Relaxed structures: In3AlP4

In In3AlP4, every P atom was replaced by As or Sb. Each began in the structure of In3AlP4, and the atoms and the lattice relaxed within its symmetry.

In3AlP4 (R-3m), relaxed in r2SCAN (VASP):
{"group": "R-3m", "cell": {"a": 3.808, "c": 37.392}, "sites": [["Al", "3a", 0, 0, 0], ["In", "3b", 0, 0, 0.5], ["In", "6c", 0, 0, 0.2528], ["P", "6c", 0, 0, 0.1236], ["P", "6c", 0, 0, 0.369]]}

In3AlP4 (R-3m), relaxed in PBEsol (VASP):
{"group": "R-3m", "cell": {"a": 3.79, "c": 37.118}, "sites": [["Al", "3a", 0, 0, 0], ["In", "3b", 0, 0, 0.5], ["In", "6c", 0, 0, 0.253], ["P", "6c", 0, 0, 0.1236], ["P", "6c", 0, 0, 0.3689]]}

In3AlAs4 (R-3m), relaxed in r2SCAN (VASP):
{"group": "R-3m", "cell": {"a": 3.947, "c": 38.765}, "sites": [["Al", "3a", 0, 0, 0], ["As", "6c", 0, 0, 0.1237], ["As", "6c", 0, 0, 0.3691], ["In", "3b", 0, 0, 0.5], ["In", "6c", 0, 0, 0.2526]]}

In3AlAs4 (R-3m), relaxed in PBEsol (VASP):
{"group": "R-3m", "cell": {"a": 3.932, "c": 38.536}, "sites": [["Al", "3a", 0, 0, 0], ["As", "6c", 0, 0, 0.1237], ["As", "6c", 0, 0, 0.3689], ["In", "3b", 0, 0, 0.5], ["In", "6c", 0, 0, 0.2528]]}

In3AlSb4 (R-3m), unstable to distortion according to a learned potential, relaxed in r2SCAN (VASP):
{"group": "R-3m", "cell": {"a": 4.254, "c": 41.426}, "sites": [["Al", "3a", 0, 0, 0], ["In", "3b", 0, 0, 0.5], ["In", "6c", 0, 0, 0.2522], ["Sb", "6c", 0, 0, 0.1239], ["Sb", "6c", 0, 0, 0.3695]]}

In3AlSb4 (R-3m), unstable to distortion according to a learned potential, relaxed in PBEsol (VASP):
{"group": "R-3m", "cell": {"a": 4.23, "c": 40.916}, "sites": [["Al", "3a", 0, 0, 0], ["In", "3b", 0, 0, 0.5], ["In", "6c", 0, 0, 0.2525], ["Sb", "6c", 0, 0, 0.1239], ["Sb", "6c", 0, 0, 0.3694]]}

In3AlAs4 (R-3m), held on the lattice of In3AlP4, relaxed in r2SCAN (VASP):
{"group": "R-3m", "cell": {"a": 3.808, "c": 37.393}, "sites": [["Al", "3a", 0, 0, 0], ["As", "6c", 0, 0, 0.1236], ["As", "6c", 0, 0, 0.3693], ["In", "3b", 0, 0, 0.5], ["In", "6c", 0, 0, 0.2529]]}

In3AlAs4 (R-3m), held on the lattice of In3AlP4, relaxed in PBEsol (VASP):
{"group": "R-3m", "cell": {"a": 3.79, "c": 37.119}, "sites": [["Al", "3a", 0, 0, 0], ["As", "6c", 0, 0, 0.1236], ["As", "6c", 0, 0, 0.3692], ["In", "3b", 0, 0, 0.5], ["In", "6c", 0, 0, 0.253]]}
